Relaxed structures: HgSiN2

Films of HgSiN2 with (11-20) faces were cut to different thicknesses. Each has the bulk's composition, and bare surfaces. Indices refer to the conventional cell of the ordered crystal (P3m1). The in-plane lattice was held at the bulk's, and all atoms relaxed.

The (11-20) surface of HgSiN2 (P3m1), 4.7 Å film, relaxed in PBE (doubtful: the cells may differ in a second way, such as a distortion that only some of them made, so their differences needn't come from the stated change):
12
Lattice="5.9585 0 0 0 5.4282 0 0 0 16.134" pbc="T T F"
N 1.767 2.668 5.922
Hg 3.416 3.916 6.037
N 5.248 4.716 6.546
Si 0.519 3.456 6.829
Si 5.722 0.196 8.067
Hg 2.552 1.654 8.067
N 5.833 2.066 8.067
N 1.234 4.569 8.067
Si 0.519 3.456 9.305
N 5.248 4.716 9.588
Hg 3.416 3.916 10.097
N 1.767 2.668 10.212

The (11-20) surface of HgSiN2 (P3m1), 6.3 Å film, relaxed in PBE (doubtful: the cells may differ in a second way, such as a distortion that only some of them made, so their differences needn't come from the stated change):
16
Lattice="5.9585 0 0 0 5.4282 0 0 0 17.701" pbc="T T F"
N 1.71 2.981 5.6
Hg 1.976 0.999 6.118
Hg 3.546 3.845 6.188
N 5.298 4.696 6.786
Si 0.687 3.563 6.902
N 1.638 4.954 7.628
N 5.92 2.2 8.008
Si 0.08 0.284 8.063
Si 0.08 2.998 9.638
N 5.92 4.914 9.693
N 1.638 2.24 10.073
Si 0.687 0.849 10.799
N 5.298 1.982 10.915
Hg 3.546 1.131 11.513
Hg 1.976 3.713 11.583
N 1.71 0.267 12.101

The (11-20) surface of HgSiN2 (P3m1), 7.8 Å film, relaxed in PBE (doubtful: the cells may differ in a second way, such as a distortion that only some of them made, so their differences needn't come from the stated change):
20
Lattice="5.9585 0 0 0 5.4282 0 0 0 19.2679" pbc="T T F"
N 1.68 2.893 5.878
Hg 3.35 4.107 6.094
N 5.215 4.742 6.726
Si 0.478 3.447 7.042
Hg 2.597 1.435 7.501
N 0.037 2.061 8.114
Si 5.715 0.277 8.161
N 1.076 4.461 8.346
N 4.785 0.122 9.634
N 2.431 2.221 9.634
Si 0.874 3.11 9.634
Hg 3.75 3.791 9.634
N 1.076 4.461 10.922
Si 5.715 0.277 11.107
N 0.037 2.061 11.154
Hg 2.597 1.435 11.767
Si 0.478 3.447 12.226
N 5.215 4.742 12.542
Hg 3.35 4.107 13.174
N 1.68 2.893 13.39

The (11-20) surface of HgSiN2 (P3m1), 9.4 Å film, relaxed in PBE (doubtful: the cells may differ in a second way, such as a distortion that only some of them made, so their differences needn't come from the stated change):
24
Lattice="5.9585 0 0 0 5.4282 0 0 0 20.8349" pbc="T T F"
N 2.136 3.116 6.023
Hg 4.066 3.676 6.3
Hg 2.234 1.188 6.775
N 5.782 4.412 6.966
Si 1.336 3.698 7.475
N 1.686 5.26 8.225
Si 5.777 0.072 8.311
N 4.991 1.567 8.321
N 1.366 2.729 8.985
Si 5.677 2.597 9.51
N 5.288 4.489 9.756
Hg 2.86 5.195 10.12
Hg 2.86 2.481 10.715
N 5.288 1.775 11.079
Si 5.677 5.311 11.325
N 1.366 0.015 11.85
Si 5.777 2.786 12.524
N 4.991 4.281 12.514
N 1.686 2.546 12.61
Si 1.336 0.984 13.36
N 5.782 1.698 13.869
Hg 2.234 3.902 14.059
Hg 4.066 0.962 14.535
N 2.136 0.402 14.812
